Relaxed structures: Ti2SiGe

The outermost plane of Ti on both faces of a (100) film of Ti2SiGe was replaced by V, Nb or Pt. The film has 16 atoms in its cell. They relaxed, at the in-plane lattice that an earlier step gave it.

A (100) film of Ti2SiGe, about 7 Å thick (on the ordered crystal's own axes), relaxed in PBEsol (Quantum ESPRESSO):
16
Lattice="5.025 0 0 0 6.5424 0 0 0 18.4994" pbc="T T F"
Ge 3.028 0.255 6.343
Si 4.509 3.511 6.403
Ti 0.521 1.108 6.698
Ti 1.977 4.378 6.694
Ti 3.178 2.113 8.253
Ti 4.377 5.352 8.255
Si 1.741 6.23 8.348
Ge 0.768 2.96 8.395
Ge 3.281 0.311 10.105
Ti 0.666 1.158 10.247
Si 4.254 3.584 10.152
Ti 1.864 4.462 10.244
Ti 3.034 2.163 11.801
Ti 4.49 5.436 11.805
Si 1.996 6.303 12.096
Ge 0.516 3.016 12.157

A (100) film of Ti2SiGe, about 7 Å thick (on the ordered crystal's own axes), with V for the outermost Ti, spin-polarized, relaxed in PBEsol (Quantum ESPRESSO):
16
Lattice="5.025 0 0 0 6.5424 0 0 0 18.8414" pbc="T T F"
Ge 3.033 0.241 6.491
Si 4.513 3.493 6.56
V 0.479 1.108 6.992
V 2.032 4.366 6.996
Ti 3.189 2.129 8.425
Ti 4.356 5.36 8.426
Si 1.737 6.234 8.496
Ge 0.76 2.967 8.566
Ge 3.273 0.304 10.275
Si 4.25 3.58 10.345
Ti 0.677 1.142 10.416
Ti 1.843 4.454 10.416
V 2.992 2.163 11.85
V 4.545 5.447 11.846
Si 2 6.32 12.281
Ge 0.52 3.03 12.35

A (100) film of Ti2SiGe, about 7 Å thick (on the ordered crystal's own axes), with Nb for the outermost Ti, relaxed in PBEsol (Quantum ESPRESSO):
16
Lattice="5.025 0 0 0 6.5424 0 0 0 18.8414" pbc="T T F"
Ge 3.1 0.274 6.447
Si 4.452 3.523 6.52
Nb 0.569 1.132 6.866
Nb 1.949 4.38 6.869
Ti 3.153 2.152 8.41
Ti 4.39 5.375 8.414
Si 1.76 6.231 8.51
Ge 0.728 2.965 8.595
Ge 3.241 0.306 10.246
Si 4.273 3.583 10.331
Ti 0.64 1.119 10.431
Ti 1.877 4.439 10.427
Nb 3.081 2.139 11.975
Nb 4.461 5.434 11.972
Si 1.939 6.291 12.322
Ge 0.587 2.998 12.395

A (100) film of Ti2SiGe, about 7 Å thick (on the ordered crystal's own axes), with Pt for the outermost Ti, relaxed in PBEsol (Quantum ESPRESSO):
16
Lattice="5.025 0 0 0 6.5424 0 0 0 18.8414" pbc="T T F"
Ge 3.024 0.243 6.265
Si 4.443 3.417 6.493
Pt 0.224 1.105 7.098
Pt 2.316 4.362 7.114
Si 1.781 6.339 8.376
Ti 3.144 2.079 8.537
Ge 0.739 3.078 8.527
Ti 4.427 5.319 8.474
Ge 3.252 0.193 10.314
Ti 0.632 1.192 10.304
Ti 1.915 4.495 10.367
Si 4.294 3.474 10.465
Pt 2.736 2.166 11.743
Pt 4.829 5.451 11.728
Si 1.931 6.397 12.348
Ge 0.512 3.029 12.577
